Computed properties of MnPt6Ni5 (Immm)

This crystal was derived from CoPt6Ni5 (Immm) by replacing Co by Mn.

Method
r2SCAN: meta-GGA DFT (VASP), gave the structure
PBEsol: plane-wave DFT (Quantum ESPRESSO), relaxed for itself
PET-OMat-S: machine-learned potential, relaxed for itself

Computing times, on virtual CPUs of a shared Intel Xeon server
Method | k-points | One run
r2SCAN (VASP) | 9×9×9 | not given
PBEsol (Quantum ESPRESSO) | 9×9×9 | 20 min on 16 CPUs
PET-OMat-S | n/a | under 1 s on 1 CPU
PBEsol+DMFT (w2dynamics) | 10×10×10 | not given
One run is the wall time to compute the 12-atom cell from scratch, at fixed geometry with those k-points, plus any analysis of its bands, orbitals and charges, which differs between methods. DMFT's k-points and times are for primitive cells, which can have fewer atoms, and one run covers its bands and all the iterations of its loop.

r2SCAN tends to overstate a metal's moments. The formation energy's elemental references include antiferromagnetic fcc Mn. The density of states is a broadened average over interpolated bands, and can be 20% or more from the value at the Fermi level itself. The spins were started parallel, and another order may lie lower.

Structure
The crystal is orthorhombic (Immm). Its primitive cell in extended XYZ format, in Å:
12
Lattice="3.8543 0 0 -1.9272 3.62 5.7664 1.9272 -3.62 5.7664" pbc="T T T"
Mn 0 0 0
Ni 1.927 0 5.766
Ni 0 0 3.818
Ni 0 0 7.715
Ni 1.927 0 1.885
Ni 1.927 0 9.648
Pt 0 1.744 5.766
Pt 3.854 -1.744 5.766
Pt 1.927 -1.778 7.702
Pt 1.927 1.778 3.831
Pt 1.927 1.778 7.702
Pt 1.927 -1.778 3.831

Properties
Formation energy (eV/atom): r2SCAN gives −0.236, PBEsol gives −0.142, PET-OMat-S gives −0.169
Spin moment per atom (μB): r2SCAN gives 0.87, PBEsol gives 0.66
Volume per atom (Å³): r2SCAN gives 13.41, PBEsol gives 12.95, PET-OMat-S gives 13.41
Bulk modulus (GPa): PET-OMat-S gives 163
Density of states within 0.4 eV of E_F (states/eV per atom): r2SCAN gives 0.95, PBEsol gives 1.41

It has no band gap in r2SCAN, and the states at the Fermi level are mainly Ni d and Pt d. In VASP, PBEsol gives a spin moment per atom of 0.58 μB (while in Quantum ESPRESSO it gives 0.66 μB). Dynamical mean-field theory (PBEsol+DMFT in w2dynamics; U = 6 eV and J = 0.76 eV on Mn d; U = 8.5 eV and J = 0.93 eV on Ni d) describes the paramagnet at 600 K. Such results depend on U and J. The paramagnet is a metal whose carriers scatter off the localised d electrons of Mn, so no mass enhancement is given. It has unscreened d moments of up to 3.8 μB.

Stability
At 0 K, PET-OMat-S finds no imaginary vibration in a supercell of 24 atoms.